Relaxed structures: Cs2TeI6

In Cs2TeI6, every Te atom was replaced by Hf or Pt. Each began in the structure of Cs2TeI6, and the atoms and the lattice relaxed within its symmetry.

Cs2HfI6 (Fm-3m), relaxed in r2SCAN (VASP):
{"group": "Fm-3m", "cell": {"a": 11.797}, "sites": [["Cs", "8c", 0.25, 0.25, 0.25], ["Hf", "4a", 0, 0, 0], ["I", "24e", 0, 0, 0.2414]]}

Cs2PtI6 (Fm-3m), relaxed in r2SCAN (VASP):
{"group": "Fm-3m", "cell": {"a": 11.569}, "sites": [["Cs", "8c", 0.25, 0.25, 0.25], ["I", "24e", 0, 0, 0.2334], ["Pt", "4a", 0, 0, 0]]}
